Relaxed structures: YbNi5

In YbNi5, one Ni atom in 30 (8-fold site) was replaced by Fe, Co or Pt. All runs used one cell of 36 atoms, in which the atoms and the lattice relaxed.

YbNi5 (P6/mmm), spin-polarized, relaxed in PBEsol:
{"group": "P6/mmm", "cell": {"a": 4.804, "c": 3.883}, "sites": [["Ni", "2c", "1/3", "2/3", 0], ["Ni", "3g", 0, 0.5, 0.5], ["Yb", "1a", 0, 0, 0]]}

Fe substituting for Ni (8-fold site) in YbNi5 (P6/mmm), 1 in 30, spin-polarized, relaxed in PBEsol:
{"group": "Cmmm", "cell": {"a": 8.307, "b": 14.464, "c": 7.777}, "sites": [["Fe", "2a", 0, 0, 0], ["Ni", "2d", 0, 0, 0.5], ["Ni", "4e", 0.25, 0.25, 0], ["Ni", "4f", 0.25, 0.25, 0.5], ["Ni", "4i", 0, 0.3324, 0], ["Ni", "4j", 0, 0.334, 0.5], ["Ni", "8o", 0.1652, 0, 0.2498], ["Ni", "8p", 0.247, 0.0844, 0], ["Ni", "8q", 0.2494, 0.0833, 0.5], ["Ni", "16r", 0.1669, 0.3342, 0.2499], ["Yb", "4l", 0, 0.5, 0.2492], ["Yb", "8n", 0, 0.1682, 0.2533]]}

Co substituting for Ni (8-fold site) in YbNi5 (P6/mmm), 1 in 30, spin-polarized, relaxed in PBEsol:
{"group": "Cmmm", "cell": {"a": 8.313, "b": 14.436, "c": 7.766}, "sites": [["Co", "2a", 0, 0, 0], ["Ni", "2d", 0, 0, 0.5], ["Ni", "4e", 0.25, 0.25, 0], ["Ni", "4f", 0.25, 0.25, 0.5], ["Ni", "4i", 0, 0.3326, 0], ["Ni", "4j", 0, 0.3337, 0.5], ["Ni", "8o", 0.1651, 0, 0.2496], ["Ni", "8p", 0.2479, 0.0838, 0], ["Ni", "8q", 0.2496, 0.0832, 0.5], ["Ni", "16r", 0.1667, 0.3338, 0.2499], ["Yb", "4l", 0, 0.5, 0.249], ["Yb", "8n", 0, 0.1674, 0.2509]]}

Pt substituting for Ni (8-fold site) in YbNi5 (P6/mmm), 1 in 30, spin-polarized, relaxed in PBEsol:
{"group": "Cmmm", "cell": {"a": 8.413, "b": 14.388, "c": 7.794}, "sites": [["Ni", "2b", 0, 0.5, 0], ["Ni", "4e", 0.25, 0.25, 0], ["Ni", "4f", 0.25, 0.25, 0.5], ["Ni", "4i", 0, 0.1678, 0], ["Ni", "4j", 0, 0.1696, 0.5], ["Ni", "8o", 0.177, 0.5, 0.2457], ["Ni", "8p", 0.2483, 0.0841, 0], ["Ni", "8q", 0.2414, 0.0841, 0.5], ["Ni", "16r", 0.1656, 0.1682, 0.2496], ["Pt", "2c", 0, 0.5, 0.5], ["Yb", "4k", 0, 0, 0.2492], ["Yb", "8n", 0, 0.3351, 0.2489]]}
